Relaxed structures: Mg4Pt2InAl

In Mg4Pt2InAl, one In atom in 4 was replaced by Zn, Cd or Sn. All runs used one cell of 32 atoms, in which the atoms and the lattice relaxed.

Mg4Pt2InAl (P-6m2), relaxed in PBEsol:
{"group": "P-6m2", "cell": {"a": 4.497, "c": 8.475}, "sites": [["Al", "1f", "2/3", "1/3", 0.5], ["In", "1e", "2/3", "1/3", 0], ["Mg", "2g", 0, 0, 0.3309], ["Mg", "2h", "1/3", "2/3", 0.1735], ["Pt", "1a", 0, 0, 0], ["Pt", "1d", "1/3", "2/3", 0.5]]}

Mg4Pt2InAl (P-6m2), relaxed in r2SCAN+SOC:
{"group": "P-6m2", "cell": {"a": 4.499, "c": 8.511}, "sites": [["Al", "1f", "2/3", "1/3", 0.5], ["In", "1e", "2/3", "1/3", 0], ["Mg", "2g", 0, 0, 0.1732], ["Mg", "2h", "1/3", "2/3", 0.3318], ["Pt", "1b", 0, 0, 0.5], ["Pt", "1c", "1/3", "2/3", 0]]}

Zn substituting for In in Mg4Pt2InAl (P-6m2), 1 in 4, relaxed in r2SCAN:
{"group": "P-6m2", "cell": {"a": 8.954, "c": 8.503}, "sites": [["Al", "1b", 0, 0, 0.5], ["Al", "3k", 0.0014, 0.5007, 0.5], ["In", "3j", 0.5005, 0.001, 0], ["Mg", "2h", "1/3", "2/3", 0.3271], ["Mg", "2i", "2/3", "1/3", 0.1731], ["Mg", "6n", 0.1602, 0.3205, 0.1702], ["Mg", "6n", 0.3349, 0.1675, 0.3324], ["Pt", "1c", "1/3", "2/3", 0], ["Pt", "1f", "2/3", "1/3", 0.5], ["Pt", "3j", 0.3232, 0.1616, 0], ["Pt", "3k", 0.1664, 0.3328, 0.5], ["Zn", "1a", 0, 0, 0]]}

Zn substituting for In in Mg4Pt2InAl (P-6m2), 1 in 4, relaxed in PBEsol:
{"group": "P-6m2", "cell": {"a": 8.936, "c": 8.468}, "sites": [["Al", "1d", "1/3", "2/3", 0.5], ["Al", "3k", 0.3347, 0.1673, 0.5], ["In", "3j", 0.3322, 0.1661, 0], ["Mg", "2g", 0, 0, 0.1733], ["Mg", "2i", "2/3", "1/3", 0.3263], ["Mg", "6n", 0.0127, 0.5063, 0.1705], ["Mg", "6n", 0.1658, 0.3317, 0.3314], ["Pt", "1b", 0, 0, 0.5], ["Pt", "1e", "2/3", "1/3", 0], ["Pt", "3j", 0.1718, 0.3435, 0], ["Pt", "3k", 0.0005, 0.5003, 0.5], ["Zn", "1c", "1/3", "2/3", 0]]}

Zn substituting for In in Mg4Pt2InAl (P-6m2), 1 in 4, relaxed in r2SCAN+SOC:
{"group": "P-6m2", "cell": {"a": 8.94, "c": 8.501}, "sites": [["Al", "1b", 0, 0, 0.5], ["Al", "3k", 0.0013, 0.5006, 0.5], ["In", "3j", 0.5005, 0.001, 0], ["Mg", "2h", "1/3", "2/3", 0.3271], ["Mg", "2i", "2/3", "1/3", 0.1731], ["Mg", "6n", 0.1603, 0.3206, 0.1701], ["Mg", "6n", 0.3349, 0.1675, 0.3324], ["Pt", "1c", "1/3", "2/3", 0], ["Pt", "1f", "2/3", "1/3", 0.5], ["Pt", "3j", 0.3234, 0.1617, 0], ["Pt", "3k", 0.1664, 0.3328, 0.5], ["Zn", "1a", 0, 0, 0]]}

Cd substituting for In in Mg4Pt2InAl (P-6m2), 1 in 4, relaxed in r2SCAN:
{"group": "P-6m2", "cell": {"a": 9.026, "c": 8.477}, "sites": [["Al", "1d", "1/3", "2/3", 0.5], ["Al", "3k", 0.334, 0.167, 0.5], ["Cd", "1c", "1/3", "2/3", 0], ["In", "3j", 0.3352, 0.1676, 0], ["Mg", "2g", 0, 0, 0.1725], ["Mg", "2i", "2/3", "1/3", 0.3293], ["Mg", "6n", 0.0055, 0.5027, 0.1721], ["Mg", "6n", 0.166, 0.3319, 0.3315], ["Pt", "1b", 0, 0, 0.5], ["Pt", "1e", "2/3", "1/3", 0], ["Pt", "3j", 0.1645, 0.3291, 0], ["Pt", "3k", 0.0001, 0.5, 0.5]]}

Cd substituting for In in Mg4Pt2InAl (P-6m2), 1 in 4, relaxed in PBEsol:
{"group": "P-6m2", "cell": {"a": 9.005, "c": 8.445}, "sites": [["Al", "1d", "1/3", "2/3", 0.5], ["Al", "3k", 0.334, 0.167, 0.5], ["Cd", "1c", "1/3", "2/3", 0], ["In", "3j", 0.3351, 0.1676, 0], ["Mg", "2g", 0, 0, 0.1726], ["Mg", "2i", "2/3", "1/3", 0.3283], ["Mg", "6n", 0.0059, 0.5029, 0.1722], ["Mg", "6n", 0.1659, 0.3318, 0.3306], ["Pt", "1b", 0, 0, 0.5], ["Pt", "1e", "2/3", "1/3", 0], ["Pt", "3j", 0.1647, 0.3294, 0], ["Pt", "3k", 0.0001, 0.5001, 0.5]]}

Cd substituting for In in Mg4Pt2InAl (P-6m2), 1 in 4, relaxed in r2SCAN+SOC:
{"group": "P-6m2", "cell": {"a": 9.016, "c": 8.468}, "sites": [["Al", "1d", "1/3", "2/3", 0.5], ["Al", "3k", 0.334, 0.167, 0.5], ["Cd", "1c", "1/3", "2/3", 0], ["In", "3j", 0.3352, 0.1676, 0], ["Mg", "2g", 0, 0, 0.1723], ["Mg", "2i", "2/3", "1/3", 0.3293], ["Mg", "6n", 0.0053, 0.5027, 0.1719], ["Mg", "6n", 0.166, 0.3319, 0.3315], ["Pt", "1b", 0, 0, 0.5], ["Pt", "1e", "2/3", "1/3", 0], ["Pt", "3j", 0.1646, 0.3291, 0], ["Pt", "3k", 0.0001, 0.5001, 0.5]]}

Sn substituting for In in Mg4Pt2InAl (P-6m2), 1 in 4, relaxed in r2SCAN:
{"group": "P-6m2", "cell": {"a": 8.994, "c": 8.542}, "sites": [["Al", "1b", 0, 0, 0.5], ["Al", "3k", 0.0002, 0.5001, 0.5], ["In", "3j", 0.5005, 0.001, 0], ["Mg", "2h", "1/3", "2/3", 0.3336], ["Mg", "2i", "2/3", "1/3", 0.1736], ["Mg", "6n", 0.1675, 0.335, 0.1749], ["Mg", "6n", 0.333, 0.1665, 0.3331], ["Pt", "1c", "1/3", "2/3", 0], ["Pt", "1f", "2/3", "1/3", 0.5], ["Pt", "3j", 0.3301, 0.1651, 0], ["Pt", "3k", 0.1666, 0.3333, 0.5], ["Sn", "1a", 0, 0, 0]]}

Sn substituting for In in Mg4Pt2InAl (P-6m2), 1 in 4, relaxed in PBEsol:
{"group": "P-6m2", "cell": {"a": 8.977, "c": 8.502}, "sites": [["Al", "1d", "1/3", "2/3", 0.5], ["Al", "3k", 0.3335, 0.1667, 0.5], ["In", "3j", 0.3324, 0.1662, 0], ["Mg", "2g", 0, 0, 0.174], ["Mg", "2i", "2/3", "1/3", 0.3327], ["Mg", "6n", 0.1669, 0.3338, 0.332], ["Mg", "6n", 0.5011, 0.0021, 0.1752], ["Pt", "1b", 0, 0, 0.5], ["Pt", "1e", "2/3", "1/3", 0], ["Pt", "3j", 0.1682, 0.3363, 0], ["Pt", "3k", 0.5, 0.0001, 0.5], ["Sn", "1c", "1/3", "2/3", 0]]}

Sn substituting for In in Mg4Pt2InAl (P-6m2), 1 in 4, relaxed in r2SCAN+SOC:
{"group": "P-6m2", "cell": {"a": 8.982, "c": 8.537}, "sites": [["Al", "1b", 0, 0, 0.5], ["Al", "3k", 0.0002, 0.5001, 0.5], ["In", "3j", 0.5005, 0.0011, 0], ["Mg", "2h", "1/3", "2/3", 0.3336], ["Mg", "2i", "2/3", "1/3", 0.1737], ["Mg", "6n", 0.1675, 0.3351, 0.175], ["Mg", "6n", 0.333, 0.1665, 0.3331], ["Pt", "1c", "1/3", "2/3", 0], ["Pt", "1f", "2/3", "1/3", 0.5], ["Pt", "3j", 0.33, 0.165, 0], ["Pt", "3k", 0.1666, 0.3333, 0.5], ["Sn", "1a", 0, 0, 0]]}
